Relaxed structures: CdZrTa2O8

In CdZrTa2O8, every Cd atom was replaced by Mg or Hg. Each began in the structure of CdZrTa2O8, and the atoms and the lattice relaxed within its symmetry.

MgZrTa2O8 (Cm), held on the lattice of CdZrTa2O8, relaxed in PBE (Quantum ESPRESSO):
{"group": "Cm", "cell": {"a": 15.819, "b": 3.776, "c": 5.41, "beta": 91.42}, "sites": [["Mg", "2a", 0.2131, 0, 0.8868], ["O", "2a", 0.0106, 0.5, 0.9703], ["O", "2a", 0.1034, 0, 0.201], ["O", "2a", 0.1736, 0.5, 0.5454], ["O", "2a", 0.2079, 0.5, 0.0631], ["O", "2a", 0.2931, 0, 0.5457], ["O", "2a", 0.3364, 0, 0.0615], ["O", "2a", 0.3909, 0.5, 0.6866], ["O", "2a", 0.4905, 0, 0.4786], ["Ta", "2a", 0.0838, 0.5, 0.2787], ["Ta", "2a", 0.4118, 0, 0.7816], ["Zr", "2a", 0.2849, 0.5, 0.3675]]}
